Relaxed structures from a DFT study of Ti on Li's site in LiNbO3 (R3c)

They can include metastable forms and reference structures, such as a clean host or a free molecule. Learned potentials proposed many of the starting structures, and made any amorphous part.

A periodic cell (Li15Nb16O48Ti, charge +3), relaxed in r2SCAN:
80
Lattice="-5.1376 -8.8986 0 -10.2753 0 0 -5.1376 -2.9662 -9.2559" pbc="T T T"
Li -12.806 -7.382 -9.246
Li -7.752 -7.392 -9.244
Li -10.266 -3.013 -9.249
Ti -5.132 -2.961 -9.192
Nb -17.86 -10.35 -8.563
Nb -12.919 -10.295 -8.56
Nb -15.448 -6.04 -8.558
Nb -10.273 -5.93 -8.52
O -9.398 -10.647 -7.778
O -14.788 -4.332 -7.771
O -6.633 -2.821 -7.769
O -12.156 -8.831 -7.668
O -9.274 -7.299 -7.668
O -11.963 -6.123 -7.673
O -6.83 -6.111 -7.677
O -9.594 -4.381 -7.666
O -11.842 -2.852 -7.673
O -14.516 -10.552 -7.643
O -17.288 -8.845 -7.639
O -14.433 -7.296 -7.639
Li -10.264 -8.908 -6.978
Li -12.85 -4.453 -6.98
Li -7.705 -4.436 -6.983
Li -15.41 -8.898 -6.835
Nb -12.836 -7.39 -6.207
Nb -7.727 -7.419 -6.209
Nb -10.264 -2.978 -6.211
Nb -5.136 -2.964 -6.147
O -16.084 -10.331 -5.361
O -10.979 -10.318 -5.357
O -13.839 -8.761 -5.364
O -8.72 -8.787 -5.362
O -16.32 -7.601 -5.357
O -13.529 -5.85 -5.356
O -8.583 -3.156 -5.354
O -11.163 -7.584 -5.324
O -8.398 -5.866 -5.331
O -11.267 -4.343 -5.333
O -6.114 -4.35 -5.345
O -13.722 -3.121 -5.348
Li -12.882 -10.373 -4.653
Li -17.956 -10.344 -4.649
Li -15.393 -5.97 -4.648
Li -10.273 -5.931 -4.648
Nb -15.407 -8.896 -3.923
Nb -10.311 -8.862 -3.929
Nb -7.717 -4.498 -3.932
Nb -12.788 -4.429 -3.932
O -6.816 -9.09 -3.056
O -14.735 -7.348 -3.051
O -9.273 -1.363 -3.054
O -11.953 -9.065 -3.013
O -9.598 -7.353 -3.023
O -11.845 -5.804 -3.019
O -6.727 -5.816 -3.003
O -9.381 -4.638 -3.02
O -4.232 -4.623 -3.031
O -12.145 -2.912 -3.008
O -7.019 -2.916 -3.036
O -4.154 -1.354 -3.03
Li -12.864 -7.415 -2.348
Li -7.692 -7.438 -2.345
Li -5.133 -2.962 -2.309
Li -10.26 -2.946 -2.348
Nb -5.062 -5.844 -1.676
Nb -7.673 -1.591 -1.676
Nb -2.674 -1.454 -1.671
Nb -10.272 -5.929 -1.641
O -13.674 -8.878 -0.712
O -8.382 -8.825 -0.731
O -6.021 -7.402 -0.707
O -11.281 -7.311 -0.74
O -13.732 -6.124 -0.722
O -8.582 -6.112 -0.73
O -10.964 -4.372 -0.734
O -5.81 -4.405 -0.719
O -8.716 -2.842 -0.729
O -3.562 -2.826 -0.725
O -6.051 -1.669 -0.718
O -11.131 -1.514 -0.703

A periodic cell (Li15Nb16O48Ti, charge +1), relaxed in r2SCAN:
80
Lattice="-5.1376 -8.8986 0 -10.2753 0 0 -5.1376 -2.9662 -9.2559" pbc="T T T"
Li -12.822 -7.352 -9.254
Li -7.734 -7.418 -9.237
Li -10.275 -2.972 -9.248
Ti -5.113 -2.989 -9.108
Nb -17.866 -10.393 -8.575
Nb -12.91 -10.293 -8.555
Nb -15.416 -6.078 -8.641
Nb -10.271 -5.919 -8.518
O -9.419 -10.577 -7.736
O -14.404 -7.318 -7.654
O -9.281 -7.299 -7.667
O -11.959 -6.115 -7.659
O -6.82 -6.105 -7.654
O -14.82 -4.347 -7.693
O -6.67 -2.829 -7.73
O -14.52 -10.556 -7.639
O -17.314 -8.878 -7.585
O -12.143 -8.839 -7.645
O -9.573 -4.388 -7.643
O -11.84 -2.886 -7.642
Li -10.243 -8.898 -6.971
Li -7.694 -4.444 -6.987
Li -15.414 -8.906 -6.852
Li -12.863 -4.467 -6.946
Nb -7.673 -7.392 -6.268
Nb -12.854 -7.393 -6.208
Nb -10.27 -2.983 -6.199
Nb -5.112 -2.964 -6.18
O -13.84 -8.772 -5.353
O -13.538 -5.848 -5.352
O -16.084 -10.336 -5.343
O -11.004 -10.324 -5.33
O -8.724 -8.727 -5.314
O -16.297 -7.598 -5.339
O -11.182 -7.576 -5.319
O -8.403 -5.869 -5.324
O -11.258 -4.35 -5.313
O -6.103 -4.299 -5.261
O -13.701 -3.115 -5.343
O -8.588 -3.146 -5.339
Li -10.272 -5.948 -4.66
Li -12.881 -10.38 -4.643
Li -7.68 -10.317 -4.649
Li -15.391 -5.949 -4.609
Nb -10.277 -8.912 -3.988
Nb -7.697 -4.523 -3.956
Nb -15.408 -8.883 -3.906
Nb -12.807 -4.425 -3.908
O -11.963 -9.081 -3.005
O -6.817 -9.092 -3.044
O -14.715 -7.353 -3.03
O -9.63 -7.391 -2.966
O -11.863 -5.813 -3.025
O -6.719 -5.85 -3
O -9.396 -4.622 -3.001
O -4.235 -4.632 -3.015
O -7.059 -2.956 -2.956
O -12.133 -2.918 -2.99
O -9.286 -1.357 -3.04
O -4.149 -1.384 -3.025
Li -7.707 -7.453 -2.36
Li -10.23 -2.935 -2.355
Li -12.832 -7.411 -2.328
Li -5.149 -2.989 -2.296
Nb -10.228 -5.934 -1.703
Nb -7.632 -1.531 -1.703
Nb -5.093 -5.879 -1.63
Nb -2.672 -1.464 -1.646
O -13.669 -8.855 -0.678
O -8.396 -8.825 -0.72
O -6.033 -7.404 -0.69
O -11.305 -7.252 -0.684
O -13.752 -6.11 -0.704
O -8.565 -6.104 -0.717
O -11.003 -4.402 -0.697
O -5.823 -4.401 -0.707
O -8.752 -2.792 -0.696
O -3.555 -2.848 -0.707
O -6.02 -1.661 -0.698
O -11.157 -1.508 -0.694

A periodic cell (Li15Nb16O48Ti, atomic moments summing to 0.9 μB), relaxed in r2SCAN:
80
Lattice="-5.1376 -8.8986 0 -10.2753 0 0 -5.1376 -2.9662 -9.2559" pbc="T T T"
Li -7.72 -7.422 -9.241
Li -10.267 -2.972 -9.246
Ti -5.102 -2.992 -9.082
Nb -17.866 -10.396 -8.592
Nb -12.908 -10.288 -8.57
Nb -15.41 -6.068 -8.648
Nb -10.268 -5.924 -8.531
O -9.416 -10.556 -7.71
O -14.403 -7.326 -7.657
O -9.286 -7.293 -7.664
O -11.955 -6.111 -7.659
O -6.811 -6.091 -7.653
O -14.771 -4.358 -7.685
O -9.573 -4.382 -7.653
O -6.688 -2.835 -7.744
O -14.519 -10.549 -7.649
O -17.327 -8.869 -7.577
O -12.134 -8.838 -7.645
O -11.841 -2.886 -7.646
Li -10.24 -8.894 -6.964
Li -7.692 -4.441 -6.979
Li -15.419 -8.908 -6.862
Li -12.849 -4.472 -6.943
Nb -7.654 -7.393 -6.281
Nb -12.852 -7.397 -6.216
Nb -10.269 -2.984 -6.209
Nb -5.097 -2.963 -6.207
O -16.085 -10.333 -5.351
O -13.832 -8.775 -5.351
O -13.531 -5.849 -5.354
O -8.587 -3.132 -5.351
O -10.991 -10.32 -5.332
O -8.711 -8.711 -5.294
O -16.279 -7.591 -5.341
O -11.18 -7.573 -5.328
O -8.41 -5.862 -5.333
O -11.254 -4.352 -5.325
O -6.112 -4.294 -5.285
O -13.701 -3.112 -5.316
Li -10.264 -5.946 -4.662
Li -12.862 -10.383 -4.639
Li -7.675 -10.317 -4.644
Li -15.386 -5.937 -4.615
Nb -10.267 -8.924 -3.998
Nb -7.696 -4.531 -3.976
Nb -15.405 -8.886 -3.907
Nb -12.813 -4.419 -3.91
O -6.815 -9.086 -3.051
O -11.964 -9.067 -3.003
O -14.712 -7.36 -3.026
O -9.635 -7.388 -2.966
O -11.864 -5.81 -3.015
O -6.714 -5.848 -3.007
O -9.39 -4.608 -3.015
O -4.235 -4.642 -3.017
O -7.058 -2.951 -2.963
O -12.121 -2.918 -2.996
O -9.285 -1.36 -3.042
O -4.139 -1.387 -3.026
Li -7.708 -7.452 -2.359
Li -10.23 -2.95 -2.352
Li -12.841 -7.418 -2.301
Li -5.147 -2.991 -2.305
Nb -10.227 -5.932 -1.718
Nb -7.618 -1.525 -1.715
Nb -5.107 -5.892 -1.624
Nb -2.649 -1.469 -1.635
O -13.648 -8.846 -0.683
O -8.401 -8.828 -0.73
O -6.039 -7.391 -0.691
O -11.278 -7.236 -0.661
O -13.747 -6.111 -0.709
O -8.545 -6.103 -0.733
O -10.996 -4.385 -0.712
O -5.825 -4.389 -0.706
O -3.546 -2.863 -0.707
O -8.732 -2.781 -0.689
O -6.005 -1.654 -0.705
O -11.162 -1.525 -0.712
Li -7.685 -4.384 -0.007

A periodic cell (Li15Nb16O48Ti, charge +2, atomic moments summing to 0.9 μB), relaxed in r2SCAN:
80
Lattice="-5.1376 -8.8986 0 -10.2753 0 0 -5.1376 -2.9662 -9.2559" pbc="T T T"
Li -12.806 -7.379 -9.253
Li -10.264 -3.002 -9.254
Li -7.737 -7.396 -9.245
Ti -5.129 -2.962 -9.133
Nb -17.87 -10.345 -8.567
Nb -12.915 -10.298 -8.57
Nb -15.431 -6.033 -8.574
Nb -10.265 -5.927 -8.535
O -9.381 -10.587 -7.753
O -6.673 -2.83 -7.76
O -14.523 -10.544 -7.655
O -17.27 -8.834 -7.651
O -12.15 -8.832 -7.667
O -14.424 -7.309 -7.655
O -9.268 -7.293 -7.67
O -11.953 -6.119 -7.675
O -6.817 -6.108 -7.68
O -14.752 -4.366 -7.747
O -9.587 -4.378 -7.669
O -11.845 -2.849 -7.668
Li -10.257 -8.893 -6.976
Li -12.836 -4.461 -6.971
Li -7.707 -4.441 -6.977
Li -15.406 -8.897 -6.844
Nb -12.833 -7.397 -6.218
Nb -7.71 -7.41 -6.223
Nb -10.265 -2.975 -6.217
Nb -5.13 -2.961 -6.191
O -16.082 -10.328 -5.36
O -10.973 -10.319 -5.354
O -13.832 -8.764 -5.362
O -8.705 -8.782 -5.366
O -16.309 -7.595 -5.355
O -13.526 -5.857 -5.365
O -6.12 -4.335 -5.351
O -13.724 -3.124 -5.354
O -8.587 -3.147 -5.353
O -11.156 -7.586 -5.338
O -8.387 -5.865 -5.344
O -11.265 -4.34 -5.343
Li -10.262 -5.929 -4.662
Li -12.867 -10.375 -4.641
Li -17.954 -10.348 -4.647
Li -15.392 -5.956 -4.649
Nb -15.402 -8.891 -3.916
Nb -10.291 -8.88 -3.94
Nb -7.7 -4.476 -3.932
Nb -12.808 -4.433 -3.929
O -6.809 -9.089 -3.057
O -11.943 -9.077 -3.022
O -14.727 -7.35 -3.047
O -9.591 -7.353 -3.034
O -11.851 -5.808 -3.03
O -6.725 -5.815 -3.015
O -9.383 -4.634 -3.04
O -4.238 -4.627 -3.038
O -12.144 -2.917 -3.019
O -7.018 -2.914 -3.03
O -9.267 -1.36 -3.049
O -4.144 -1.354 -3.034
Li -7.687 -7.437 -2.356
Li -10.257 -2.948 -2.359
Li -12.863 -7.432 -2.329
Li -5.132 -2.956 -2.312
Nb -10.269 -5.931 -1.659
Nb -5.082 -5.868 -1.65
Nb -7.676 -1.549 -1.655
Nb -2.639 -1.461 -1.649
O -13.628 -8.87 -0.714
O -8.387 -8.82 -0.743
O -6.036 -7.37 -0.709
O -11.274 -7.303 -0.746
O -13.724 -6.113 -0.733
O -8.583 -6.106 -0.739
O -10.96 -4.378 -0.746
O -5.815 -4.393 -0.721
O -8.712 -2.848 -0.738
O -3.554 -2.842 -0.724
O -6.034 -1.658 -0.719
O -11.141 -1.54 -0.716

A periodic cell (Li15Nb16O48Ti, charge +1), relaxed in r2SCAN:
80
Lattice="-5.1376 -8.8986 0 -10.2753 0 0 -5.1376 -2.9662 -9.2559" pbc="T T T"
Li -12.824 -7.39 -9.254
Li -7.734 -7.42 -9.246
Li -10.227 -2.98 -9.228
Ti -5.257 -2.926 -9.057
Nb -17.886 -10.378 -8.582
Nb -12.78 -10.334 -8.625
Nb -15.42 -6.044 -8.552
Nb -10.286 -5.96 -8.53
O -9.438 -10.615 -7.769
O -14.495 -10.658 -7.654
O -12.094 -8.863 -7.661
O -9.278 -7.322 -7.664
O -11.975 -6.145 -7.674
O -6.819 -6.14 -7.658
O -14.746 -4.394 -7.729
O -9.589 -4.439 -7.652
O -11.864 -2.866 -7.655
O -17.297 -8.874 -7.643
O -14.422 -7.341 -7.649
O -6.684 -2.925 -7.597
Li -15.367 -8.969 -6.904
Li -10.235 -8.924 -6.94
Li -12.846 -4.463 -6.946
Li -7.734 -4.481 -6.932
Nb -10.227 -2.939 -6.264
Nb -12.826 -7.433 -6.221
Nb -7.71 -7.423 -6.212
Nb -5.168 -3.009 -6.148
O -16.082 -10.328 -5.365
O -13.829 -8.804 -5.37
O -8.711 -8.808 -5.353
O -13.519 -5.9 -5.364
O -11.262 -4.347 -5.356
O -13.71 -3.155 -5.37
O -10.975 -10.35 -5.326
O -16.313 -7.61 -5.346
O -11.153 -7.609 -5.321
O -8.4 -5.903 -5.326
O -6.11 -4.402 -5.273
O -8.589 -3.185 -5.316
Li -17.953 -10.376 -4.671
Li -10.276 -5.911 -4.665
Li -15.371 -5.98 -4.617
Li -7.734 -1.504 -4.625
Nb -12.768 -4.44 -3.969
Nb -15.4 -8.907 -3.919
Nb -10.285 -8.892 -3.922
Nb -7.702 -4.474 -3.903
O -6.811 -9.115 -3.06
O -14.708 -7.367 -3.073
O -4.232 -4.645 -3.067
O -11.947 -9.093 -3.011
O -9.594 -7.389 -2.993
O -11.865 -5.825 -3.039
O -6.744 -5.841 -2.993
O -9.396 -4.671 -3.021
O -12.129 -2.928 -3.009
O -7.037 -2.936 -2.994
O -9.273 -1.377 -3.045
O -4.149 -1.385 -3.023
Li -7.646 -7.466 -2.359
Li -12.848 -7.406 -2.343
Li -10.234 -2.977 -2.325
Li -5.152 -2.983 -2.307
Nb -5.074 -5.852 -1.68
Nb -2.637 -1.502 -1.659
Nb -10.274 -5.932 -1.636
Nb -7.705 -1.508 -1.61
O -6.042 -7.386 -0.832
O -11.323 -7.339 -0.753
O -13.677 -8.889 -0.679
O -8.359 -8.85 -0.75
O -13.732 -6.112 -0.731
O -10.978 -4.366 -0.739
O -5.823 -4.377 -0.737
O -8.726 -2.862 -0.741
O -3.557 -2.856 -0.722
O -6.051 -1.651 -0.696
O -11.161 -1.55 -0.661
O -8.687 -6.103 -0.626

A periodic cell (Li15Nb16O48Ti, atomic moments summing to 0.9 μB), relaxed in r2SCAN:
80
Lattice="-5.1376 -8.8986 0 -10.2753 0 0 -5.1376 -2.9662 -9.2559" pbc="T T T"
Li -7.725 -7.439 -9.237
Li -10.232 -2.961 -9.237
Ti -5.214 -2.959 -9.041
Nb -17.885 -10.412 -8.6
Nb -12.801 -10.327 -8.608
Nb -15.407 -6.077 -8.625
Nb -10.283 -5.95 -8.532
O -9.447 -10.587 -7.754
O -14.511 -10.638 -7.663
O -12.094 -8.866 -7.656
O -14.406 -7.352 -7.657
O -9.284 -7.316 -7.67
O -11.969 -6.139 -7.671
O -14.766 -4.401 -7.678
O -9.579 -4.431 -7.65
O -17.329 -8.893 -7.608
O -6.816 -6.126 -7.645
O -11.858 -2.891 -7.647
O -6.703 -2.919 -7.622
Li -15.388 -8.958 -6.917
Li -10.228 -8.917 -6.944
Li -12.845 -4.473 -6.943
Li -7.72 -4.485 -6.934
Nb -7.67 -7.408 -6.265
Nb -10.237 -2.945 -6.258
Nb -12.845 -7.429 -6.228
Nb -5.136 -3.016 -6.195
O -16.084 -10.33 -5.365
O -13.827 -8.807 -5.364
O -13.523 -5.89 -5.363
O -11.262 -4.351 -5.352
O -13.7 -3.136 -5.352
O -10.986 -10.353 -5.325
O -8.719 -8.751 -5.319
O -16.294 -7.606 -5.346
O -11.172 -7.602 -5.327
O -8.405 -5.891 -5.322
O -8.595 -3.176 -5.325
O -6.102 -4.363 -5.244
Li -17.953 -10.35 -4.677
Li -10.276 -5.928 -4.675
Li -15.371 -5.97 -4.612
Li -7.728 -1.509 -4.62
Nb -10.271 -8.93 -3.982
Nb -12.774 -4.431 -3.957
Nb -15.403 -8.903 -3.918
Nb -7.699 -4.513 -3.945
O -6.812 -9.115 -3.064
O -14.703 -7.367 -3.065
O -4.229 -4.653 -3.055
O -11.961 -9.085 -3.008
O -9.62 -7.416 -2.962
O -6.742 -5.859 -2.99
O -11.869 -5.827 -3.049
O -9.407 -4.646 -3.014
O -7.071 -2.951 -2.964
O -12.114 -2.933 -2.996
O -9.284 -1.372 -3.044
O -4.145 -1.404 -3.025
Li -7.677 -7.481 -2.366
Li -12.838 -7.403 -2.34
Li -10.222 -2.974 -2.329
Li -5.164 -2.993 -2.316
Nb -10.228 -5.948 -1.697
Nb -5.087 -5.866 -1.663
Nb -7.655 -1.505 -1.669
Nb -2.647 -1.502 -1.652
O -6.034 -7.409 -0.796
O -13.678 -8.881 -0.66
O -8.365 -8.845 -0.748
O -11.334 -7.294 -0.717
O -13.751 -6.115 -0.72
O -8.643 -6.099 -0.658
O -10.999 -4.394 -0.709
O -5.83 -4.378 -0.733
O -3.55 -2.871 -0.715
O -8.742 -2.812 -0.706
O -6.025 -1.653 -0.702
O -11.167 -1.546 -0.67
Li -7.689 -4.406 -0.008

A periodic cell (Li37Nb38O114Ti, charge +3), relaxed in r2SCAN:
190
Lattice="7.7065 10.3818 4.6279 12.8441 -1.4831 -4.6279 -5.1376 11.8649 -4.6279" pbc="T T T"
Ti 7.707 10.383 -9.216
O 8.335 9.013 -7.82
O 6.206 10.521 -7.82
O 8.575 11.61 -7.821
Li 5.135 8.913 -6.976
Li 10.263 8.889 -6.974
Li 7.72 13.342 -6.974
Nb 10.297 5.934 -6.229
Nb 2.558 10.361 -6.229
Nb 7.705 10.381 -6.198
Nb 10.262 14.849 -6.229
O 12.157 2.999 -5.367
O 9.276 4.577 -5.369
O 6.806 5.745 -5.373
O 11.958 5.747 -5.357
O 4.452 7.473 -5.379
O 9.585 7.485 -5.397
O 1.564 9.016 -5.357
O 6.718 9.005 -5.403
O 11.851 9.018 -5.379
O -0.914 10.219 -5.366
O 4.258 10.202 -5.396
O 9.391 10.215 -5.403
O 1.894 11.923 -5.369
O 7.008 11.925 -5.404
O 12.171 11.922 -5.374
O 4.139 13.479 -5.374
O 9.274 13.457 -5.397
O 11.946 14.645 -5.368
O 6.813 14.654 -5.379
O 9.594 16.382 -5.357
O 11.874 17.928 -5.367
Li 10.274 2.994 -4.646
Li 2.564 7.415 -4.626
Li 7.707 7.406 -4.633
Li 12.846 7.413 -4.626
Li 0.023 11.852 -4.646
Li 5.128 11.868 -4.633
Li 10.282 11.871 -4.633
Li 7.707 16.319 -4.626
Li 12.82 16.3 -4.646
Nb 10.182 0.087 -3.978
Nb -2.447 13.384 -3.978
Nb 15.382 17.674 -3.978
Nb 12.856 4.448 -3.916
Nb 7.72 4.452 -3.935
Nb -0.009 8.887 -3.916
Nb 5.122 8.896 -3.931
Nb 10.283 8.887 -3.931
Nb 2.563 13.333 -3.935
Nb 7.711 13.361 -3.931
Nb 12.832 13.359 -3.935
Nb 10.269 17.809 -3.916
O 5.813 1.539 -3.056
O 10.973 1.537 -3.073
O 3.552 3.088 -3.062
O 8.701 3.079 -3.068
O 13.855 3.073 -3.064
O 6.022 4.26 -3.052
O 11.169 4.262 -3.061
O 3.248 5.987 -3.057
O 8.39 5.985 -3.06
O 6.13 7.539 -3.071
O 11.276 7.533 -3.057
O -1.7 8.711 -3.064
O 3.453 8.713 -3.057
O 8.599 8.716 -3.075
O 13.739 8.718 -3.057
O 0.674 10.44 -3.06
O 5.817 10.439 -3.075
O 10.955 10.438 -3.071
O 16.098 10.431 -3.062
O -1.587 11.974 -3.073
O 3.557 11.987 -3.06
O 8.7 11.988 -3.075
O 13.848 11.985 -3.052
O 0.883 13.17 -3.068
O 6.031 13.166 -3.071
O 11.17 13.172 -3.06
O 16.309 13.163 -3.056
O 3.246 14.899 -3.052
O 8.387 14.898 -3.057
O 13.532 14.895 -3.067
O 0.995 16.442 -3.056
O 6.129 16.439 -3.057
O 11.272 16.441 -3.061
O 3.466 17.625 -3.062
O 13.73 17.632 -3.073
O 10.961 19.361 -3.064
O 8.601 -0.156 -3.043
O 13.53 5.984 -3.047
O 0.985 7.537 -3.047
O -1.868 14.875 -3.043
O 16.384 16.426 -3.043
O 8.601 17.624 -3.047
Li 7.688 1.498 -2.296
Li 5.141 5.944 -2.317
Li 10.279 5.935 -2.331
Li 15.394 5.918 -2.319
Li -0.004 5.956 -2.32
Li 2.569 10.376 -2.33
Li 7.706 10.381 -2.338
Li 12.832 10.379 -2.317
Li 0.022 14.839 -2.296
Li 5.145 14.821 -2.317
Li 10.27 14.833 -2.331
Li 15.408 14.808 -2.296
Li 7.729 19.271 -2.32
Nb 0.061 3.052 -1.704
Nb 17.876 7.426 -1.703
Nb 5.181 20.666 -1.704
Nb 5.153 2.998 -1.646
Nb 10.281 2.96 -1.625
Nb 2.566 7.411 -1.608
Nb 7.705 7.42 -1.626
Nb 12.847 7.416 -1.608
Nb -0.008 11.861 -1.625
Nb 5.141 11.863 -1.626
Nb 10.271 11.861 -1.626
Nb 15.377 11.862 -1.646
Nb 2.588 16.284 -1.646
Nb 7.703 16.317 -1.608
Nb 12.844 16.322 -1.625
O 4.108 1.573 -0.776
O 1.674 2.783 -0.752
O 7.021 8.96 -0.762
O 17.302 8.959 -0.754
O 9.278 10.499 -0.762
O 6.817 11.686 -0.761
O 17.133 11.672 -0.775
O 1.876 17.901 -0.776
O 4.14 19.404 -0.753
O 1.729 0.018 -0.748
O 6.795 2.785 -0.742
O 4.447 4.495 -0.733
O 9.585 4.508 -0.743
O 1.562 6.047 -0.748
O 6.703 6.06 -0.747
O 11.852 6.053 -0.741
O 4.24 7.235 -0.732
O 9.382 7.234 -0.747
O 14.531 7.23 -0.747
O 1.883 8.955 -0.741
O 12.164 8.955 -0.732
O 4.14 10.505 -0.748
O 14.433 10.503 -0.733
O 1.679 11.691 -0.742
O 11.95 11.675 -0.746
O 4.465 13.411 -0.747
O 9.594 13.408 -0.748
O 14.74 13.392 -0.742
O 11.852 14.946 -0.742
O 1.581 14.969 -0.742
O 6.712 14.956 -0.732
O 4.237 16.148 -0.732
O 9.381 16.138 -0.74
O 7.023 17.869 -0.748
Li 2.563 4.474 0.003
Li 7.689 4.453 -0.015
Li 5.145 8.905 -0.044
Li 10.265 8.903 -0.045
Li 15.394 8.883 0.003
Li 7.707 13.338 -0.045
Li 12.849 13.331 -0.016
Li 2.58 13.361 -0.015
Li 5.16 17.789 0.003
Nb 5.141 5.939 0.701
Nb 10.259 5.891 0.66
Nb 2.54 10.415 0.66
Nb 7.705 10.382 0.671
Nb 12.835 10.382 0.701
Nb 5.14 14.823 0.701
Nb 10.318 14.838 0.66
O 8.697 9.016 1.548
O 6.027 10.206 1.548
O 8.393 11.922 1.549
O 3.464 5.745 1.58
O 5.831 7.48 1.59
O 10.964 7.471 1.572
O 3.557 9.016 1.572
O 13.841 9.027 1.579
O 11.155 10.209 1.589
O 6.13 13.455 1.59
O 8.597 14.658 1.572
O 5.811 16.372 1.58
Li 7.716 7.419 2.245
Li 5.135 11.854 2.246
Li 10.268 11.871 2.245
O 6.856 8.876 3.881
O 6.825 11.87 3.88

A periodic cell (Li37Nb38O114Ti, charge +1), relaxed in r2SCAN:
190
Lattice="7.7065 10.3818 4.6279 12.8441 -1.4831 -4.6279 -5.1376 11.8649 -4.6279" pbc="T T T"
Ti 7.634 10.416 -9.052
O 8.398 8.956 -7.772
O 8.575 11.677 -7.794
O 6.121 10.483 -7.63
Li 10.289 8.892 -6.952
Li 5.133 8.886 -6.924
Li 7.731 13.351 -6.941
Nb 2.606 10.41 -6.256
Nb 10.313 5.938 -6.237
Nb 7.691 10.353 -6.216
Nb 10.276 14.847 -6.23
O 12.156 3.032 -5.362
O 9.294 4.579 -5.361
O 6.819 5.75 -5.361
O 11.975 5.76 -5.36
O 4.457 7.471 -5.365
O 9.598 7.472 -5.382
O 1.571 9.047 -5.374
O 11.875 9.016 -5.369
O 4.265 10.197 -5.363
O 9.418 10.188 -5.393
O 1.902 11.942 -5.366
O 7.043 11.923 -5.376
O 12.174 11.926 -5.375
O 4.157 13.474 -5.367
O 9.293 13.461 -5.385
O 6.83 14.655 -5.37
O 11.959 14.653 -5.369
O 9.595 16.38 -5.364
O 11.874 17.92 -5.367
O 6.738 8.967 -5.338
O -0.909 10.236 -5.35
Li 10.283 2.992 -4.63
Li 2.57 7.441 -4.636
Li 7.724 7.395 -4.608
Li 12.857 7.416 -4.618
Li 0.036 11.861 -4.637
Li 5.154 11.865 -4.633
Li 10.284 11.856 -4.638
Li 7.71 16.317 -4.622
Li 12.839 16.306 -4.63
Nb 10.286 0.053 -3.985
Nb -2.46 13.379 -3.977
Nb 15.416 17.688 -3.959
Nb 7.731 4.447 -3.936
Nb 12.86 4.447 -3.922
Nb 0.023 8.905 -3.94
Nb 5.154 8.892 -3.921
Nb 10.275 8.909 -3.937
Nb 2.576 13.34 -3.932
Nb 7.719 13.348 -3.931
Nb 12.842 13.352 -3.926
Nb 10.272 17.808 -3.916
O 8.59 -0.197 -3.063
O 5.822 1.539 -3.053
O 11.004 1.537 -3.062
O 3.57 3.096 -3.066
O 8.718 3.082 -3.06
O 13.863 3.078 -3.062
O 11.181 4.275 -3.052
O 8.397 5.986 -3.054
O 1.007 7.548 -3.053
O 11.286 7.544 -3.059
O -1.672 8.712 -3.065
O 8.607 8.714 -3.053
O 13.748 8.729 -3.053
O 5.831 10.439 -3.052
O 10.967 10.443 -3.058
O 0.694 10.451 -3.054
O -1.573 11.983 -3.059
O 3.569 11.99 -3.055
O 8.709 11.983 -3.062
O 13.839 11.983 -3.061
O 0.898 13.177 -3.06
O 6.04 13.17 -3.06
O 11.17 13.176 -3.059
O 16.307 13.168 -3.057
O 3.259 14.901 -3.051
O 8.401 14.893 -3.056
O 13.539 14.892 -3.059
O 0.998 16.437 -3.052
O 6.14 16.438 -3.055
O 11.273 16.438 -3.059
O 3.472 17.62 -3.062
O 8.601 17.627 -3.053
O 13.744 17.616 -3.055
O 6.038 4.264 -3.044
O 3.266 5.993 -3.049
O 13.538 5.991 -3.049
O 6.135 7.524 -3.037
O 3.472 8.717 -3.045
O 16.108 10.439 -3.049
O -1.859 14.881 -3.045
O 16.402 16.397 -3.043
O 10.974 19.337 -3.049
Li 7.723 1.47 -2.331
Li 5.151 5.937 -2.305
Li 10.287 5.941 -2.319
Li 15.402 5.926 -2.317
Li 0.013 5.961 -2.321
Li 2.582 10.379 -2.323
Li 7.716 10.381 -2.318
Li 12.842 10.387 -2.31
Li 0.026 14.837 -2.291
Li 5.154 14.83 -2.318
Li 10.281 14.834 -2.323
Li 15.414 14.806 -2.289
Li 7.726 19.287 -2.304
Nb 0.058 3.044 -1.667
Nb 17.915 7.418 -1.671
Nb 5.166 2.993 -1.643
Nb 10.293 2.965 -1.616
Nb 2.581 7.42 -1.612
Nb 7.712 7.418 -1.612
Nb 12.849 7.42 -1.614
Nb 0.002 11.861 -1.618
Nb 5.149 11.87 -1.617
Nb 10.28 11.866 -1.617
Nb 15.402 11.866 -1.618
Nb 2.591 16.296 -1.637
Nb 7.712 16.315 -1.614
Nb 12.858 16.325 -1.62
Nb 5.149 20.742 -1.639
O 4.124 1.582 -0.769
O 1.71 2.806 -0.769
O 17.323 8.967 -0.756
O 1.886 17.892 -0.772
O 4.139 19.392 -0.766
O 1.742 0.029 -0.712
O 6.811 2.792 -0.737
O 4.464 4.499 -0.731
O 9.606 4.505 -0.739
O 1.581 6.055 -0.745
O 6.719 6.052 -0.731
O 11.863 6.058 -0.735
O 4.255 7.238 -0.723
O 9.395 7.234 -0.74
O 14.535 7.241 -0.743
O 1.897 8.959 -0.732
O 7.031 8.958 -0.746
O 12.162 8.958 -0.733
O 4.153 10.509 -0.738
O 9.285 10.5 -0.749
O 14.419 10.503 -0.739
O 1.693 11.694 -0.737
O 6.824 11.694 -0.747
O 11.955 11.686 -0.74
O 17.079 11.717 -0.727
O 4.463 13.415 -0.743
O 9.6 13.412 -0.746
O 14.728 13.414 -0.745
O 11.857 14.949 -0.747
O 1.588 14.968 -0.742
O 6.718 14.958 -0.739
O 9.393 16.146 -0.742
O 4.25 16.152 -0.738
O 7.035 17.868 -0.748
O 1.689 20.723 -0.682
Li 2.578 4.475 0
Li 7.717 4.454 -0.005
Li 5.155 8.91 -0.025
Li 10.272 8.902 -0.009
Li 15.423 8.912 0.019
Li 12.851 13.342 -0.012
Li 2.579 13.365 0
Li 7.716 13.35 -0.021
Li 5.176 17.799 -0.003
Nb 5.153 5.94 0.705
Nb 10.283 5.928 0.689
Nb 2.558 10.413 0.68
Nb 7.717 10.391 0.694
Nb 12.844 10.376 0.703
Nb 5.141 14.832 0.703
Nb 10.312 14.847 0.672
O 3.474 5.751 1.578
O 5.848 7.476 1.6
O 10.961 7.478 1.592
O 3.571 9.022 1.582
O 8.698 9.02 1.566
O 13.832 9.022 1.579
O 6.037 10.201 1.558
O 11.16 10.212 1.591
O 8.406 11.929 1.558
O 6.14 13.476 1.578
O 8.605 14.663 1.564
O 5.83 16.374 1.576
Li 7.742 7.411 2.274
Li 5.17 11.868 2.271
Li 10.278 11.891 2.254
O 6.787 11.921 3.826
